Relaxed structures: Sr2CaWO6

The crystal structure of Sr2CaWO6 was changed from P21/c to Fm-3m or Pmm2. The composition was held, and the atoms and the lattice relaxed within each structure's symmetry.

Sr2CaWO6 (P21/c), relaxed in PBEsol (VASP):
{"group": "P2_1/c", "cell": {"a": 5.736, "b": 5.873, "c": 9.965, "beta": 124.98}, "sites": [["Ca", "2d", 0.5, 0, 0.5], ["O", "4e", 0.1328, 0.731, 0.9498], ["O", "4e", 0.2291, 0.1873, 0.9586], ["O", "4e", 0.3135, 0.5295, 0.7275], ["Sr", "4e", 0.2411, 0.5454, 0.2517], ["W", "2a", 0, 0, 0]]}

Sr2CaWO6 (Fm-3m), unstable to distortion according to a learned potential, relaxed in PBEsol (VASP):
{"group": "Fm-3m", "cell": {"a": 8.248}, "sites": [["Ca", "4b", 0, 0, 0.5], ["O", "24e", 0, 0, 0.2323], ["Sr", "8c", 0.25, 0.25, 0.25], ["W", "4a", 0, 0, 0]]}
